Relaxed structures: GaAlO3

Biaxial strain was applied to GaAlO3 in the (0001) plane. Positive strain is tensile. The atoms and the rest of the lattice relaxed, so that the only stress is the imposed one.

GaAlO3 (R3c), -1% biaxial strain in the (0001) plane, relaxed in LDA (VASP):
{"group": "R3c", "cell": {"a": 4.802, "c": 13.177}, "sites": [["Al", "6a", 0, 0, 0.35], ["Ga", "6a", 0, 0, 0.1422], ["O", "18b", 0.0386, 0.3532, 0.9193]]}

GaAlO3 (R3c), -0.5% biaxial strain in the (0001) plane, relaxed in LDA (VASP):
{"group": "R3c", "cell": {"a": 4.826, "c": 13.134}, "sites": [["Al", "6a", 0, 0, 0.1498], ["Ga", "6a", 0, 0, 0.3581], ["O", "18b", 0.0185, 0.3131, 0.7474]]}

GaAlO3 (R3c), +0.5% biaxial strain in the (0001) plane, relaxed in LDA (VASP):
{"group": "R3c", "cell": {"a": 4.875, "c": 13.048}, "sites": [["Al", "6a", 0, 0, 0.3508], ["Ga", "6a", 0, 0, 0.1412], ["O", "18b", 0.0388, 0.3542, 0.9194]]}

GaAlO3 (R3c), +1% biaxial strain in the (0001) plane, relaxed in LDA (VASP):
{"group": "R3c", "cell": {"a": 4.899, "c": 13.006}, "sites": [["Al", "6a", 0, 0, 0.351], ["Ga", "6a", 0, 0, 0.1408], ["O", "18b", 0.0389, 0.3545, 0.9194]]}

GaAlO3 (R3c), +1% biaxial strain in the (0001) plane, other dimensions held, relaxed in LDA (VASP):
{"group": "R3c", "cell": {"a": 4.899, "c": 13.09}, "sites": [["Al", "6a", 0, 0, 0.3509], ["Ga", "6a", 0, 0, 0.1412], ["O", "18b", 0.0387, 0.3545, 0.9193]]}
